Relaxed structures: Ni2MnGa

Films of Ni2MnGa with (100) faces were cut to different thicknesses. Each has the bulk's composition, and bare surfaces. Indices refer to the conventional cell of the ordered crystal (I4/mmm). On the tetragonal axes of the simpler crystal in which Mn and Ga aren't told apart, (100) is of the type {110}. The in-plane lattice was held at the bulk's, and all atoms relaxed.

Ni2MnGa (I4/mmm), spin-polarized, relaxed in PBE (Quantum ESPRESSO):
{"group": "I4/mmm", "cell": {"a": 3.814, "c": 6.726}, "sites": [["Ga", "2a", 0, 0, 0], ["Mn", "2b", 0, 0, 0.5], ["Ni", "4d", 0, 0.5, 0.25]]}

The (100) surface of Ni2MnGa (I4/mmm), 7.6 Å film, spin-polarized, relaxed in PBE (Quantum ESPRESSO):
16
Lattice="3.814 0 0 0 6.7265 0 0 0 18.7038" pbc="T T F"
Mn 1.907 0 6.397
Ga 1.907 3.363 6.385
Ni 0 1.794 6.604
Ni 0 4.932 6.604
Ga 0 0 8.354
Ni 1.907 1.681 8.395
Mn 0 3.363 8.432
Ni 1.907 5.045 8.395
Mn 1.907 0 10.272
Ni 0 1.682 10.309
Ni 0 5.044 10.309
Ga 1.907 3.363 10.35
Ni 1.907 1.569 12.099
Ni 1.907 5.158 12.099
Ga 0 0 12.318
Mn 0 3.363 12.307
